Relaxed structures: MoO3

Hydrostatic pressure was applied to MoO3. The atoms and the lattice relaxed at each pressure.

MoO3 (Cmcm), unstable to distortion according to a learned potential, relaxed in LDA (Quantum ESPRESSO):
{"group": "Cmcm", "cell": {"a": 3.725, "b": 13.806, "c": 3.71}, "sites": [["Mo", "4c", 0, 0.1049, 0.25], ["O", "4c", 0, 0.0682, 0.75], ["O", "4c", 0, 0.2258, 0.25], ["O", "4c", 0, 0.4157, 0.75]]}

MoO3 (Cmcm), unstable to distortion according to a learned potential, relaxed in optB88-vdW (CP2K):
{"group": "Cmcm", "cell": {"a": 3.785, "b": 14.364, "c": 3.764}, "sites": [["Mo", "4c", 0, 0.105, 0.25], ["O", "4c", 0, 0.0685, 0.75], ["O", "4c", 0, 0.2228, 0.25], ["O", "4c", 0, 0.4157, 0.75]]}

MoO3 (Cmcm), at 1 GPa, relaxed in rev-vdW-DF2 (VASP):
{"group": "Cmcm", "cell": {"a": 3.763, "b": 14.021, "c": 3.748}, "sites": [["Mo", "4c", 0, 0.1056, 0.75], ["O", "4c", 0, 0.0692, 0.25], ["O", "4c", 0, 0.2254, 0.75], ["O", "4c", 0, 0.4151, 0.25]]}

MoO3 (Cmcm), at 1 GPa, relaxed in LDA (Quantum ESPRESSO):
{"group": "Cmcm", "cell": {"a": 3.721, "b": 13.521, "c": 3.708}, "sites": [["Mo", "4c", 0, 0.1066, 0.75], ["O", "4c", 0, 0.0694, 0.25], ["O", "4c", 0, 0.2301, 0.75], ["O", "4c", 0, 0.4147, 0.25]]}

MoO3 (Cmcm), at 1 GPa, relaxed in optB88-vdW (CP2K):
{"group": "Cmcm", "cell": {"a": 3.781, "b": 13.994, "c": 3.762}, "sites": [["Mo", "4c", 0, 0.1069, 0.25], ["O", "4c", 0, 0.0694, 0.75], ["O", "4c", 0, 0.2278, 0.25], ["O", "4c", 0, 0.4143, 0.75]]}

MoO3 (Cmcm), at 2 GPa, relaxed in rev-vdW-DF2 (VASP):
{"group": "Cmcm", "cell": {"a": 3.758, "b": 13.739, "c": 3.747}, "sites": [["Mo", "4c", 0, 0.1071, 0.25], ["O", "4c", 0, 0.0702, 0.75], ["O", "4c", 0, 0.2293, 0.25], ["O", "4c", 0, 0.4143, 0.75]]}

MoO3 (Cmcm), at 2 GPa, relaxed in LDA (Quantum ESPRESSO):
{"group": "Cmcm", "cell": {"a": 3.716, "b": 13.306, "c": 3.707}, "sites": [["Mo", "4c", 0, 0.1078, 0.25], ["O", "4c", 0, 0.0702, 0.75], ["O", "4c", 0, 0.2332, 0.25], ["O", "4c", 0, 0.4141, 0.75]]}

MoO3 (Cmcm), at 2 GPa, relaxed in optB88-vdW (CP2K):
{"group": "Cmcm", "cell": {"a": 3.777, "b": 13.786, "c": 3.76}, "sites": [["Mo", "4c", 0, 0.1079, 0.25], ["O", "4c", 0, 0.0699, 0.75], ["O", "4c", 0, 0.2306, 0.25], ["O", "4c", 0, 0.4137, 0.75]]}

MoO3 (Cmcm), at 4 GPa, relaxed in rev-vdW-DF2 (VASP):
{"group": "Cmcm", "cell": {"a": 3.747, "b": 13.35, "c": 3.744}, "sites": [["Mo", "4c", 0, 0.109, 0.25], ["O", "4c", 0, 0.0715, 0.75], ["O", "4c", 0, 0.2348, 0.25], ["O", "4c", 0, 0.4135, 0.75]]}

MoO3 (Cmcm), at 4 GPa, relaxed in LDA (Quantum ESPRESSO):
{"group": "Cmcm", "cell": {"a": 3.706, "b": 12.989, "c": 3.703}, "sites": [["Mo", "4c", 0, 0.1095, 0.25], ["O", "4c", 0, 0.0713, 0.75], ["O", "4c", 0, 0.2381, 0.25], ["O", "4c", 0, 0.4135, 0.75]]}

MoO3 (Cmcm), at 4 GPa, relaxed in r2SCAN+rVV10 (VASP):
{"group": "Cmcm", "cell": {"a": 3.729, "b": 13.191, "c": 3.727}, "sites": [["Mo", "4c", 0, 0.1102, 0.25], ["O", "4c", 0, 0.072, 0.75], ["O", "4c", 0, 0.2368, 0.25], ["O", "4c", 0, 0.413, 0.75]]}

MoO3 (Cmcm), at 4 GPa, relaxed in optB88-vdW (CP2K):
{"group": "Cmcm", "cell": {"a": 3.766, "b": 13.424, "c": 3.758}, "sites": [["Mo", "4c", 0, 0.1095, 0.25], ["O", "4c", 0, 0.0711, 0.75], ["O", "4c", 0, 0.2355, 0.25], ["O", "4c", 0, 0.4133, 0.75]]}
